Monoclinic AgGaSO5 from first principles

AgGaSO5 was derived from AgInSO5 (C2/c) by replacing In by Ga.

Method
Structure relaxed by r2SCAN in our DFT code. Also run on that structure: the hybrid HSE06 (VASP).

Computing times, on virtual CPUs of a shared AMD EPYC server
Method | k-points | One run
r2SCAN (our DFT code) | 5×5×4 | 65 s on 1 CPU
r2SCAN+D3(BJ)-ATM (our DFT code) | 5×5×4 | 45 s on 1 CPU
r2SCAN-L (VASP) | 5×5×4 | not given
HSE06 (VASP) | 3×3×2 | not given
DD-RSH-CAM (our DFT code) | 3×3×2 | 90 s on 1 CPU
HSE06+BSE (VASP) | 5×5×4 | not given
One run is the wall time to compute the 16-atom cell from scratch, at fixed geometry with those k-points, plus any analysis of its bands, orbitals and charges, which differs between methods. One run of DD-RSH-CAM (our DFT code) leaves out the run for its permittivity. The time of a method with +BSE in its name includes its semilocal bands and screening, but not the run whose gap it borrows.

A machine-learned potential finds that this structure, once disturbed, distorts and gains at least 10 meV per atom. The formation energy's elemental references include the S8 molecule.

Properties
Band gap (eV): r2SCAN gives 2.58, HSE06 gives 3.91
Formation energy (eV/atom): r2SCAN gives −1.370
Volume per atom (Å³): r2SCAN gives 11.66

In r2SCAN the gap is indirect; the valence edge is mainly Ag d and O p. The hybrid DD-RSH-CAM in our DFT code disagrees on the band gap, giving 6.09 eV. The machine-learned potential MACE-MPA-0 disagrees on the volume per atom, giving 12.48 Å³. Excitons were added by the Bethe-Salpeter equation (HSE06+BSE, in VASP), on r2SCAN bands moved rigidly to the gap of HSE06. In tests, such excitons' binding energies lay 10 to 90% above those of published calculations. The ions are held still. In a polar crystal their screening weakens the real binding, at times severalfold if it is well under 1 eV. The equation's k-mesh and limited bands can put its refractive index 5% off, or 10% near the absorption edge. HSE06's gap is often 1 to 3 eV too narrow in a wide-gap crystal, and about 1 eV in a thin film, which puts the excitons too low by as much, and an index up to 15% too high. In HSE06+BSE, the lowest direct exciton's binding energy is 0.69 eV and the mean refractive index at 589 nm is 1.84. The binding energy counts from the smallest direct gap, and that exciton is dark or weak.

Stability
At 0 K, r2SCAN finds no imaginary vibration at the zone centre, though the machine-learned potential MACE-MPA-0 finds it unstable, with imaginary vibration at the zone centre (down to 34i cm⁻¹).

Structure
The crystal is monoclinic (C2/c). Its primitive cell in POSCAR format:
AgGaSO5
1.0
3.4423 -4.4088 0.0778
3.4423 4.4088 0.0778
-2.8474 0 6.0817
O S Ag Ga
10 2 2 2
Direct
0.9291 0.0709 0.75
0.0709 0.9291 0.25
0.872 0.3131 0.1298
0.128 0.6869 0.8702
0.6869 0.128 0.3702
0.3131 0.872 0.6298
0.7502 0.5834 0.4059
0.2498 0.4166 0.5941
0.4166 0.2498 0.0941
0.5834 0.7502 0.9059
0.3185 0.6815 0.75
0.6815 0.3185 0.25
0.6683 0.3317 0.75
0.3317 0.6683 0.25
0 0 0.5
0 0 0